Relaxed structures: CsO2

In CsO2, one Cs atom in 8 was replaced by Rb or Ba. All runs used one cell of 24 atoms, in which the atoms and the lattice relaxed.

CsO2 (I4/mmm), relaxed in PBEsol (SIESTA):
{"group": "I4/mmm", "cell": {"a": 4.279, "c": 7.149}, "sites": [["Cs", "2a", 0, 0, 0], ["O", "4e", 0, 0, 0.4059]]}

Rb substituting for Cs in CsO2 (I4/mmm), 1 in 8, relaxed in PBE (VASP):
{"group": "I4/mmm", "cell": {"a": 8.865, "c": 14.619}, "sites": [["Cs", "2b", 0, 0, 0.5], ["Cs", "4c", 0, 0.5, 0], ["Cs", "8f", 0.25, 0.25, 0.25], ["O", "4e", 0, 0, 0.1989], ["O", "4e", 0, 0, 0.2914], ["O", "8g", 0, 0.5, 0.2038], ["O", "16m", 0.2439, 0.2439, 0.0462], ["Rb", "2a", 0, 0, 0]]}

Rb substituting for Cs in CsO2 (I4/mmm), 1 in 8, relaxed in PBEsol (SIESTA):
{"group": "I4/mmm", "cell": {"a": 8.502, "c": 14.218}, "sites": [["Cs", "2b", 0, 0, 0.5], ["Cs", "4c", 0, 0.5, 0], ["Cs", "8f", 0.25, 0.25, 0.25], ["O", "4e", 0, 0, 0.1969], ["O", "4e", 0, 0, 0.2916], ["O", "8g", 0, 0.5, 0.2027], ["O", "16m", 0.2441, 0.2441, 0.0473], ["Rb", "2a", 0, 0, 0]]}

Ba substituting for Cs in CsO2 (I4/mmm), 1 in 8, relaxed in PBE (VASP):
{"group": "I4/mmm", "cell": {"a": 8.757, "c": 14.488}, "sites": [["Ba", "2a", 0, 0, 0], ["Cs", "2b", 0, 0, 0.5], ["Cs", "4c", 0, 0.5, 0], ["Cs", "8f", 0.25, 0.25, 0.25], ["O", "4e", 0, 0, 0.1876], ["O", "4e", 0, 0, 0.2817], ["O", "8g", 0, 0.5, 0.2034], ["O", "16m", 0.224, 0.224, 0.0476]]}

Ba substituting for Cs in CsO2 (I4/mmm), 1 in 8, relaxed in PBEsol (SIESTA):
{"group": "I4/mmm", "cell": {"a": 8.427, "c": 14.139}, "sites": [["Ba", "2a", 0, 0, 0], ["Cs", "2b", 0, 0, 0.5], ["Cs", "4c", 0, 0.5, 0], ["Cs", "8f", 0.25, 0.25, 0.25], ["O", "4e", 0, 0, 0.1866], ["O", "4e", 0, 0, 0.2825], ["O", "8g", 0, 0.5, 0.2025], ["O", "16m", 0.2287, 0.2287, 0.0486]]}
